Relaxed structures: HgZnS2

A uniaxial stress strained HgZnS2 along [010]. Positive strain is tensile. Indices refer to the conventional cell of the ordered crystal (Cm). The atoms and the rest of the lattice relaxed, so that the only stress is the imposed one.

HgZnS2 (Cm), relaxed in LDA (SIESTA):
{"group": "Cm", "cell": {"a": 14.558, "b": 3.92, "c": 9.465, "beta": 105.3}, "sites": [["Hg", "2a", 0.057, 0, 0.5958], ["Hg", "2a", 0.2774, 0.5, 0.5517], ["Hg", "2a", 0.4437, 0, 0.9028], ["S", "2a", 0.1043, 0.5, 0.0844], ["S", "2a", 0.1601, 0.5, 0.703], ["S", "2a", 0.2624, 0, 0.3817], ["S", "2a", 0.3097, 0, 0.0222], ["S", "2a", 0.4334, 0.5, 0.737], ["S", "2a", 0.4818, 0.5, 0.325], ["Zn", "2a", 0.1119, 0, 0.2196], ["Zn", "2a", 0.2209, 0.5, 0.9566], ["Zn", "2a", 0.3875, 0, 0.2702]]}

HgZnS2 (Cm), -3% uniaxial strain along [010], relaxed in r2SCAN (VASP):
{"group": "Cm", "cell": {"a": 14.879, "b": 3.849, "c": 9.717, "beta": 105.09}, "sites": [["Hg", "2a", 0.0548, 0, 0.594], ["Hg", "2a", 0.2754, 0.5, 0.5542], ["Hg", "2a", 0.4426, 0, 0.9043], ["S", "2a", 0.1035, 0.5, 0.0796], ["S", "2a", 0.1623, 0.5, 0.7082], ["S", "2a", 0.2617, 0, 0.3767], ["S", "2a", 0.312, 0, 0.0269], ["S", "2a", 0.4316, 0.5, 0.7319], ["S", "2a", 0.4847, 0.5, 0.3264], ["Zn", "2a", 0.113, 0, 0.2189], ["Zn", "2a", 0.2209, 0.5, 0.9574], ["Zn", "2a", 0.3874, 0, 0.2713]]}

HgZnS2 (Cm), -3% uniaxial strain along [010], relaxed in PBEsol (VASP):
{"group": "Cm", "cell": {"a": 14.795, "b": 3.828, "c": 9.63, "beta": 105.07}, "sites": [["Hg", "2a", 0.0545, 0, 0.5957], ["Hg", "2a", 0.2754, 0.5, 0.5533], ["Hg", "2a", 0.4434, 0, 0.9048], ["S", "2a", 0.1036, 0.5, 0.0797], ["S", "2a", 0.1619, 0.5, 0.7065], ["S", "2a", 0.2619, 0, 0.3769], ["S", "2a", 0.3121, 0, 0.026], ["S", "2a", 0.431, 0.5, 0.7323], ["S", "2a", 0.4847, 0.5, 0.3272], ["Zn", "2a", 0.1128, 0, 0.2198], ["Zn", "2a", 0.221, 0.5, 0.9565], ["Zn", "2a", 0.3878, 0, 0.2711]]}

HgZnS2 (Cm), -3% uniaxial strain along [010], relaxed in LDA (SIESTA):
{"group": "Cm", "cell": {"a": 14.683, "b": 3.801, "c": 9.563, "beta": 104.89}, "sites": [["Hg", "2a", 0.0553, 0, 0.5958], ["Hg", "2a", 0.2755, 0.5, 0.553], ["Hg", "2a", 0.4437, 0, 0.9039], ["S", "2a", 0.1029, 0.5, 0.079], ["S", "2a", 0.162, 0.5, 0.7068], ["S", "2a", 0.2611, 0, 0.3771], ["S", "2a", 0.3128, 0, 0.0262], ["S", "2a", 0.4309, 0.5, 0.7314], ["S", "2a", 0.4846, 0.5, 0.3282], ["Zn", "2a", 0.1122, 0, 0.2196], ["Zn", "2a", 0.2214, 0.5, 0.9572], ["Zn", "2a", 0.3877, 0, 0.2717]]}

HgZnS2 (Cm), -1.5% uniaxial strain along [010], relaxed in r2SCAN (VASP):
{"group": "Cm", "cell": {"a": 14.828, "b": 3.908, "c": 9.669, "beta": 105.27}, "sites": [["Hg", "2a", 0.0555, 0, 0.5945], ["Hg", "2a", 0.2761, 0.5, 0.5533], ["Hg", "2a", 0.4426, 0, 0.9039], ["S", "2a", 0.1042, 0.5, 0.0819], ["S", "2a", 0.1614, 0.5, 0.7064], ["S", "2a", 0.2623, 0, 0.3787], ["S", "2a", 0.3106, 0, 0.0253], ["S", "2a", 0.4324, 0.5, 0.7346], ["S", "2a", 0.4836, 0.5, 0.3251], ["Zn", "2a", 0.1129, 0, 0.2187], ["Zn", "2a", 0.2208, 0.5, 0.9568], ["Zn", "2a", 0.3875, 0, 0.2708]]}

HgZnS2 (Cm), -1.5% uniaxial strain along [010], relaxed in PBEsol (VASP):
{"group": "Cm", "cell": {"a": 14.737, "b": 3.887, "c": 9.584, "beta": 105.26}, "sites": [["Hg", "2a", 0.0555, 0, 0.596], ["Hg", "2a", 0.2761, 0.5, 0.5523], ["Hg", "2a", 0.4433, 0, 0.9038], ["S", "2a", 0.1041, 0.5, 0.082], ["S", "2a", 0.1611, 0.5, 0.7051], ["S", "2a", 0.2624, 0, 0.3788], ["S", "2a", 0.3108, 0, 0.0244], ["S", "2a", 0.4319, 0.5, 0.7346], ["S", "2a", 0.4835, 0.5, 0.326], ["Zn", "2a", 0.1125, 0, 0.2196], ["Zn", "2a", 0.2209, 0.5, 0.9567], ["Zn", "2a", 0.3879, 0, 0.2706]]}

HgZnS2 (Cm), -1.5% uniaxial strain along [010], relaxed in LDA (SIESTA):
{"group": "Cm", "cell": {"a": 14.622, "b": 3.86, "c": 9.516, "beta": 105.08}, "sites": [["Hg", "2a", 0.0562, 0, 0.5959], ["Hg", "2a", 0.2765, 0.5, 0.5523], ["Hg", "2a", 0.4436, 0, 0.9033], ["S", "2a", 0.1035, 0.5, 0.0816], ["S", "2a", 0.1612, 0.5, 0.705], ["S", "2a", 0.2617, 0, 0.3793], ["S", "2a", 0.3112, 0, 0.0243], ["S", "2a", 0.4322, 0.5, 0.7341], ["S", "2a", 0.4832, 0.5, 0.3268], ["Zn", "2a", 0.112, 0, 0.2195], ["Zn", "2a", 0.2211, 0.5, 0.957], ["Zn", "2a", 0.3876, 0, 0.2711]]}

HgZnS2 (Cm), +1.5% uniaxial strain along [010], relaxed in r2SCAN (VASP):
{"group": "Cm", "cell": {"a": 14.719, "b": 4.027, "c": 9.572, "beta": 105.67}, "sites": [["Hg", "2a", 0.0568, 0, 0.595], ["Hg", "2a", 0.2777, 0.5, 0.5517], ["Hg", "2a", 0.4428, 0, 0.9029], ["S", "2a", 0.1057, 0.5, 0.087], ["S", "2a", 0.1592, 0.5, 0.7026], ["S", "2a", 0.2639, 0, 0.383], ["S", "2a", 0.3077, 0, 0.0214], ["S", "2a", 0.4344, 0.5, 0.7402], ["S", "2a", 0.4813, 0.5, 0.3221], ["Zn", "2a", 0.113, 0, 0.2192], ["Zn", "2a", 0.2201, 0.5, 0.9561], ["Zn", "2a", 0.3875, 0, 0.2687]]}

HgZnS2 (Cm), +1.5% uniaxial strain along [010], relaxed in PBEsol (VASP):
{"group": "Cm", "cell": {"a": 14.621, "b": 4.006, "c": 9.49, "beta": 105.66}, "sites": [["Hg", "2a", 0.0572, 0, 0.5967], ["Hg", "2a", 0.2776, 0.5, 0.5505], ["Hg", "2a", 0.4432, 0, 0.9023], ["S", "2a", 0.1054, 0.5, 0.087], ["S", "2a", 0.1592, 0.5, 0.7017], ["S", "2a", 0.2636, 0, 0.3829], ["S", "2a", 0.308, 0, 0.0208], ["S", "2a", 0.4339, 0.5, 0.7398], ["S", "2a", 0.4811, 0.5, 0.3232], ["Zn", "2a", 0.1122, 0, 0.2196], ["Zn", "2a", 0.2205, 0.5, 0.9564], ["Zn", "2a", 0.3879, 0, 0.2692]]}

HgZnS2 (Cm), +1.5% uniaxial strain along [010], relaxed in LDA (SIESTA):
{"group": "Cm", "cell": {"a": 14.497, "b": 3.977, "c": 9.415, "beta": 105.52}, "sites": [["Hg", "2a", 0.0576, 0, 0.5954], ["Hg", "2a", 0.2787, 0.5, 0.5514], ["Hg", "2a", 0.4437, 0, 0.9026], ["S", "2a", 0.1051, 0.5, 0.0873], ["S", "2a", 0.159, 0.5, 0.7007], ["S", "2a", 0.2631, 0, 0.3842], ["S", "2a", 0.308, 0, 0.02], ["S", "2a", 0.4349, 0.5, 0.7402], ["S", "2a", 0.4802, 0.5, 0.3231], ["Zn", "2a", 0.1118, 0, 0.2198], ["Zn", "2a", 0.2205, 0.5, 0.956], ["Zn", "2a", 0.3873, 0, 0.2693]]}

HgZnS2 (Cm), +3% uniaxial strain along [010], relaxed in r2SCAN (VASP):
{"group": "Cm", "cell": {"a": 14.66, "b": 4.087, "c": 9.525, "beta": 105.89}, "sites": [["Hg", "2a", 0.0577, 0, 0.595], ["Hg", "2a", 0.2787, 0.5, 0.551], ["Hg", "2a", 0.4425, 0, 0.9021], ["S", "2a", 0.1063, 0.5, 0.0896], ["S", "2a", 0.1583, 0.5, 0.7007], ["S", "2a", 0.2647, 0, 0.3852], ["S", "2a", 0.3062, 0, 0.0195], ["S", "2a", 0.4357, 0.5, 0.7429], ["S", "2a", 0.4801, 0.5, 0.3205], ["Zn", "2a", 0.1129, 0, 0.2194], ["Zn", "2a", 0.2196, 0.5, 0.9559], ["Zn", "2a", 0.3873, 0, 0.2681]]}

HgZnS2 (Cm), +3% uniaxial strain along [010], relaxed in PBEsol (VASP):
{"group": "Cm", "cell": {"a": 14.561, "b": 4.065, "c": 9.441, "beta": 105.86}, "sites": [["Hg", "2a", 0.0578, 0, 0.5966], ["Hg", "2a", 0.2784, 0.5, 0.5499], ["Hg", "2a", 0.4434, 0, 0.9018], ["S", "2a", 0.1063, 0.5, 0.0897], ["S", "2a", 0.158, 0.5, 0.6997], ["S", "2a", 0.2644, 0, 0.3853], ["S", "2a", 0.3065, 0, 0.0187], ["S", "2a", 0.4351, 0.5, 0.7427], ["S", "2a", 0.4798, 0.5, 0.3215], ["Zn", "2a", 0.1123, 0, 0.2199], ["Zn", "2a", 0.2202, 0.5, 0.956], ["Zn", "2a", 0.3877, 0, 0.2682]]}

HgZnS2 (Cm), +3% uniaxial strain along [010], relaxed in LDA (SIESTA):
{"group": "Cm", "cell": {"a": 14.433, "b": 4.036, "c": 9.36, "beta": 105.75}, "sites": [["Hg", "2a", 0.0579, 0, 0.5949], ["Hg", "2a", 0.2797, 0.5, 0.5512], ["Hg", "2a", 0.4441, 0, 0.9027], ["S", "2a", 0.1063, 0.5, 0.0905], ["S", "2a", 0.1575, 0.5, 0.6982], ["S", "2a", 0.2642, 0, 0.3871], ["S", "2a", 0.3063, 0, 0.0174], ["S", "2a", 0.4364, 0.5, 0.7437], ["S", "2a", 0.4787, 0.5, 0.3207], ["Zn", "2a", 0.112, 0, 0.2202], ["Zn", "2a", 0.2201, 0.5, 0.9552], ["Zn", "2a", 0.387, 0, 0.2682]]}

HgZnS2 (Cm), +3% uniaxial strain along [010], other dimensions held, relaxed in r2SCAN (VASP):
{"group": "Cm", "cell": {"a": 14.784, "b": 4.087, "c": 9.62, "beta": 105.49}, "sites": [["Hg", "2a", 0.0576, 0, 0.5966], ["Hg", "2a", 0.278, 0.5, 0.5504], ["Hg", "2a", 0.4433, 0, 0.9016], ["S", "2a", 0.1057, 0.5, 0.0876], ["S", "2a", 0.1589, 0.5, 0.7022], ["S", "2a", 0.2635, 0, 0.3835], ["S", "2a", 0.3076, 0, 0.021], ["S", "2a", 0.4339, 0.5, 0.7408], ["S", "2a", 0.4809, 0.5, 0.3229], ["Zn", "2a", 0.1128, 0, 0.2189], ["Zn", "2a", 0.2204, 0.5, 0.9563], ["Zn", "2a", 0.3873, 0, 0.2682]]}

HgZnS2 (Cm), +3% uniaxial strain along [010], other dimensions held, relaxed in PBEsol (VASP):
{"group": "Cm", "cell": {"a": 14.683, "b": 4.065, "c": 9.539, "beta": 105.44}, "sites": [["Hg", "2a", 0.0579, 0, 0.5982], ["Hg", "2a", 0.278, 0.5, 0.5493], ["Hg", "2a", 0.444, 0, 0.9012], ["S", "2a", 0.1055, 0.5, 0.0876], ["S", "2a", 0.1588, 0.5, 0.701], ["S", "2a", 0.2633, 0, 0.3836], ["S", "2a", 0.3079, 0, 0.0203], ["S", "2a", 0.4334, 0.5, 0.7405], ["S", "2a", 0.4807, 0.5, 0.3241], ["Zn", "2a", 0.112, 0, 0.2196], ["Zn", "2a", 0.2208, 0.5, 0.9561], ["Zn", "2a", 0.3877, 0, 0.2685]]}

HgZnS2 (Cm), +3% uniaxial strain along [010], other dimensions held, relaxed in LDA (SIESTA):
{"group": "Cm", "cell": {"a": 14.56, "b": 4.036, "c": 9.468, "beta": 105.3}, "sites": [["Hg", "2a", 0.058, 0, 0.5973], ["Hg", "2a", 0.2784, 0.5, 0.5499], ["Hg", "2a", 0.4447, 0, 0.9012], ["S", "2a", 0.1052, 0.5, 0.0879], ["S", "2a", 0.1584, 0.5, 0.7002], ["S", "2a", 0.263, 0, 0.3849], ["S", "2a", 0.3081, 0, 0.0195], ["S", "2a", 0.4339, 0.5, 0.7406], ["S", "2a", 0.4801, 0.5, 0.3243], ["Zn", "2a", 0.1118, 0, 0.2196], ["Zn", "2a", 0.2211, 0.5, 0.956], ["Zn", "2a", 0.3873, 0, 0.2686]]}
